Relaxed structures: WNi14Ga

One point defect at a time was put into WNi14Ga: Ni vacancy (site 2 of 5); Ni vacancy (site 3 of 5). The perfect cell has 32 atoms. Its lattice was held, and the atoms relaxed.

WNi14Ga (P4/mmm), spin-polarized, relaxed in r2SCAN:
{"group": "P4/mmm", "cell": {"a": 4.998, "c": 7.005}, "sites": [["Ga", "1c", 0.5, 0.5, 0], ["Ni", "1b", 0, 0, 0.5], ["Ni", "1d", 0.5, 0.5, 0.5], ["Ni", "2e", 0, 0.5, 0.5], ["Ni", "2f", 0, 0.5, 0], ["Ni", "8r", 0.2501, 0.2501, 0.2547], ["W", "1a", 0, 0, 0]]}

WNi14Ga (P4/mmm), spin-polarized, relaxed in PBEsol:
{"group": "P4/mmm", "cell": {"a": 4.98, "c": 6.978}, "sites": [["Ga", "1c", 0.5, 0.5, 0], ["Ni", "1b", 0, 0, 0.5], ["Ni", "1d", 0.5, 0.5, 0.5], ["Ni", "2e", 0, 0.5, 0.5], ["Ni", "2f", 0, 0.5, 0], ["Ni", "8r", 0.2498, 0.2498, 0.2541], ["W", "1a", 0, 0, 0]]}

A neutral Ni vacancy (site 2 of 5) in WNi14Ga (P4/mmm), 32-atom cell, spin-polarized, relaxed in r2SCAN:
{"group": "I4/mmm", "cell": {"a": 7.069, "c": 14.01}, "sites": [["Ga", "4e", 0, 0, 0.2514], ["Ni", "2a", 0, 0, 0], ["Ni", "4c", 0, 0.5, 0], ["Ni", "8f", 0.25, 0.25, 0.25], ["Ni", "8h", 0.2485, 0.2485, 0], ["Ni", "16n", 0, 0.2475, 0.3801], ["Ni", "16n", 0, 0.2506, 0.1232], ["W", "4d", 0, 0.5, 0.25]]}

A neutral Ni vacancy (site 2 of 5) in WNi14Ga (P4/mmm), 32-atom cell, spin-polarized, relaxed in PBEsol:
{"group": "I4/mmm", "cell": {"a": 7.043, "c": 13.956}, "sites": [["Ga", "4e", 0, 0, 0.2515], ["Ni", "2a", 0, 0, 0], ["Ni", "4c", 0, 0.5, 0], ["Ni", "8f", 0.25, 0.25, 0.25], ["Ni", "8h", 0.2472, 0.2472, 0], ["Ni", "16n", 0, 0.248, 0.3803], ["Ni", "16n", 0, 0.2508, 0.1236], ["W", "4d", 0, 0.5, 0.25]]}

A neutral Ni vacancy (site 3 of 5) in WNi14Ga (P4/mmm), 32-atom cell, spin-polarized, relaxed in r2SCAN:
{"group": "Fmmm", "cell": {"a": 9.996, "b": 9.996, "c": 14.01}, "sites": [["Ga", "8c", 0, 0.25, 0.25], ["Ni", "4b", 0, 0, 0.5], ["Ni", "8e", 0.25, 0.25, 0], ["Ni", "8f", 0.25, 0.25, 0.25], ["Ni", "8g", 0.2472, 0, 0], ["Ni", "8h", 0, 0.2498, 0], ["Ni", "8i", 0, 0, 0.249], ["Ni", "32p", 0.1244, 0.1243, 0.1214], ["Ni", "32p", 0.1255, 0.1252, 0.3773], ["W", "8d", 0.25, 0, 0.25]]}

A neutral Ni vacancy (site 3 of 5) in WNi14Ga (P4/mmm), 32-atom cell, spin-polarized, relaxed in PBEsol:
{"group": "Fmmm", "cell": {"a": 9.96, "b": 9.96, "c": 13.956}, "sites": [["Ga", "8c", 0, 0.25, 0.25], ["Ni", "4b", 0, 0, 0.5], ["Ni", "8e", 0.25, 0.25, 0], ["Ni", "8f", 0.25, 0.25, 0.25], ["Ni", "8g", 0.248, 0, 0], ["Ni", "8h", 0, 0.25, 0.5], ["Ni", "8i", 0, 0, 0.2488], ["Ni", "32p", 0.124, 0.1241, 0.1214], ["Ni", "32p", 0.1256, 0.1249, 0.377], ["W", "8d", 0.25, 0, 0.25]]}
